Relaxed structures: K2CN2

Films of K2CN2 with (100) faces were cut to different thicknesses. Each has the bulk's composition, and bare surfaces. The in-plane lattice was held at the bulk's, and all atoms relaxed.

K2CN2 (C2/m), relaxed in r2SCAN+D3(BJ):
{"group": "C2/m", "cell": {"a": 5.742, "b": 5.639, "c": 5.703, "beta": 108.33}, "sites": [["C", "2a", 0, 0, 0], ["K", "4i", 0.1758, 0.5, 0.2874], ["N", "4i", 0.1617, 0, 0.2029]]}

The (100) surface of K2CN2 (C2/m), 5.4 Å film, relaxed in HSE06:
10
Lattice="5.8349 0 0 0 5.7317 0 0 0 17.6414" pbc="T T F"
K 0.461 0 7.27
K 3.379 2.866 7.27
N 3.476 0 7.76
N 0.558 2.866 7.76
C 2.845 0 8.821
C 5.763 2.866 8.821
N 2.214 0 9.881
N 5.132 2.866 9.881
K 5.229 0 10.372
K 2.312 2.866 10.372

The (100) surface of K2CN2 (C2/m), 5.4 Å film, relaxed in PBEsol:
10
Lattice="5.7386 0 0 0 5.644 0 0 0 17.6414" pbc="T T F"
K 0.469 0 7.282
K 3.338 2.822 7.282
N 3.45 0 7.761
N 0.581 2.822 7.761
C 2.798 0 8.821
C 5.668 2.822 8.821
N 2.146 0 9.881
N 5.016 2.822 9.88
K 5.128 0 10.36
K 2.258 2.822 10.359

The (100) surface of K2CN2 (C2/m), 5.4 Å film, relaxed in r2SCAN:
10
Lattice="5.7439 0 0 0 5.6861 0 0 0 17.6414" pbc="T T F"
K 0.458 0 7.274
K 3.33 2.843 7.274
N 3.434 0 7.757
N 0.563 2.843 7.757
C 2.801 0 8.821
C 5.673 2.843 8.821
N 2.167 0 9.884
N 5.039 2.843 9.884
K 5.144 0 10.367
K 2.272 2.843 10.367

The (100) surface of K2CN2 (C2/m), 5.4 Å film, relaxed in r2SCAN+D3(BJ):
10
Lattice="5.7016 0 0 0 5.641 0 0 0 17.6414" pbc="T T F"
K 0.449 0 7.265
K 3.3 2.821 7.265
N 3.4 0 7.749
N 0.549 2.821 7.749
C 2.78 0 8.821
C 5.631 2.821 8.821
N 2.161 0 9.892
N 5.011 2.821 9.892
K 5.111 0 10.377
K 2.261 2.821 10.377

The (100) surface of K2CN2 (C2/m), 8.1 Å film, relaxed in HSE06:
15
Lattice="5.8349 0 0 0 5.7317 0 0 0 20.3579" pbc="T T F"
K 2.224 0 6.443
N 1.602 2.866 6.604
C 0.737 2.866 7.478
N 5.746 2.866 8.402
K 5.397 0 8.593
K 3.129 2.866 9.079
N 2.658 0 9.252
C 1.849 0 10.179
N 1.039 0 11.106
K 0.568 2.866 11.278
K 4.135 0 11.765
N 3.786 2.866 11.956
C 2.96 2.866 12.88
N 2.096 2.866 13.754
K 1.474 0 13.915

The (100) surface of K2CN2 (C2/m), 8.1 Å film, relaxed in PBEsol:
15
Lattice="5.7386 0 0 0 5.644 0 0 0 20.3579" pbc="T T F"
K 2.212 0 6.459
N 1.612 2.822 6.605
C 0.753 2.822 7.501
N 5.678 2.822 8.45
K 5.324 0 8.602
K 3.076 2.822 9.096
N 2.619 0 9.23
C 1.818 0 10.179
N 1.017 0 11.128
K 0.56 2.822 11.262
K 4.051 0 11.756
N 3.697 2.822 11.908
C 2.883 2.822 12.857
N 2.024 2.822 13.752
K 1.425 0 13.899

The (100) surface of K2CN2 (C2/m), 8.1 Å film, relaxed in r2SCAN:
15
Lattice="5.7439 0 0 0 5.6861 0 0 0 20.3579" pbc="T T F"
K 2.205 0 6.428
N 1.589 2.843 6.578
C 0.742 2.843 7.476
N 5.684 2.843 8.428
K 5.328 0 8.574
K 3.063 2.843 9.099
N 2.608 0 9.228
C 1.82 0 10.179
N 1.031 0 11.13
K 0.576 2.843 11.259
K 4.056 0 11.784
N 3.699 2.843 11.93
C 2.897 2.843 12.882
N 2.051 2.843 13.78
K 1.434 0 13.93

The (100) surface of K2CN2 (C2/m), 8.1 Å film, relaxed in r2SCAN+D3(BJ):
15
Lattice="5.7016 0 0 0 5.641 0 0 0 20.3579" pbc="T T F"
K 2.211 0 6.428
N 1.586 2.821 6.574
C 0.743 2.821 7.474
N 5.648 2.821 8.43
K 5.29 0 8.566
K 3.041 2.821 9.111
N 2.591 0 9.225
C 1.806 0 10.179
N 1.022 0 11.132
K 0.571 2.821 11.247
K 4.024 0 11.792
N 3.666 2.821 11.928
C 2.87 2.821 12.883
N 2.027 2.821 13.784
K 1.401 0 13.93

The (100) surface of K2CN2 (C2/m), 10.9 Å film, relaxed in HSE06:
20
Lattice="5.8349 0 0 0 5.7317 0 0 0 23.0743" pbc="T T F"
K 2.19 0 6.434
N 1.564 2.866 6.581
C 0.703 2.866 7.456
N 5.715 2.866 8.384
K 5.359 0 8.604
K 3.096 2.866 9.035
N 2.683 0 9.224
C 1.853 0 10.136
N 1.008 0 11.03
K 0.487 2.866 11.118
K 4.134 0 11.956
N 3.613 2.866 12.044
C 2.769 2.866 12.938
N 1.939 2.866 13.851
K 1.525 0 14.04
K 5.097 2.866 14.471
N 4.742 0 14.691
C 3.918 0 15.618
N 3.057 0 16.493
K 2.431 2.866 16.64

The (100) surface of K2CN2 (C2/m), 10.9 Å film, relaxed in PBEsol:
20
Lattice="5.7386 0 0 0 5.644 0 0 0 23.0743" pbc="T T F"
K 2.197 0 6.459
N 1.587 2.822 6.594
C 0.729 2.822 7.488
N 5.655 2.822 8.439
K 5.307 0 8.617
K 3.053 2.822 9.068
N 2.653 0 9.209
C 1.836 0 10.147
N 1.001 0 11.065
K 0.485 2.822 11.134
K 4.06 0 11.941
N 3.544 2.822 12.01
C 2.709 2.822 12.928
N 1.892 2.822 13.865
K 1.493 0 14.007
K 4.977 2.822 14.457
N 4.629 0 14.635
C 3.816 0 15.586
N 2.959 0 16.48
K 2.348 2.822 16.616

The (100) surface of K2CN2 (C2/m), 10.9 Å film, relaxed in r2SCAN:
20
Lattice="5.7439 0 0 0 5.6861 0 0 0 23.0743" pbc="T T F"
K 2.193 0 6.417
N 1.561 2.843 6.562
C 0.715 2.843 7.458
N 5.657 2.843 8.411
K 5.313 0 8.569
K 3.035 2.843 9.073
N 2.641 0 9.199
C 1.834 0 10.137
N 1.01 0 11.057
K 0.485 2.843 11.136
K 4.064 0 11.938
N 3.54 2.843 12.017
C 2.716 2.843 12.937
N 1.909 2.843 13.875
K 1.514 0 14.001
K 4.98 2.843 14.505
N 4.636 0 14.664
C 3.835 0 15.616
N 2.988 0 16.512
K 2.356 2.843 16.657

The (100) surface of K2CN2 (C2/m), 10.9 Å film, relaxed in r2SCAN+D3(BJ):
20
Lattice="5.7016 0 0 0 5.641 0 0 0 23.0743" pbc="T T F"
K 2.208 0 6.428
N 1.56 2.821 6.568
C 0.717 2.821 7.467
N 5.623 2.821 8.423
K 5.284 0 8.567
K 3.014 2.821 9.098
N 2.628 0 9.206
C 1.825 0 10.146
N 1.005 0 11.068
K 0.476 2.821 11.14
K 4.04 0 11.935
N 3.511 2.821 12.006
C 2.691 2.821 12.928
N 1.888 2.821 13.869
K 1.502 0 13.976
K 4.933 2.821 14.507
N 4.595 0 14.652
C 3.798 0 15.608
N 2.956 0 16.507
K 2.308 2.821 16.647
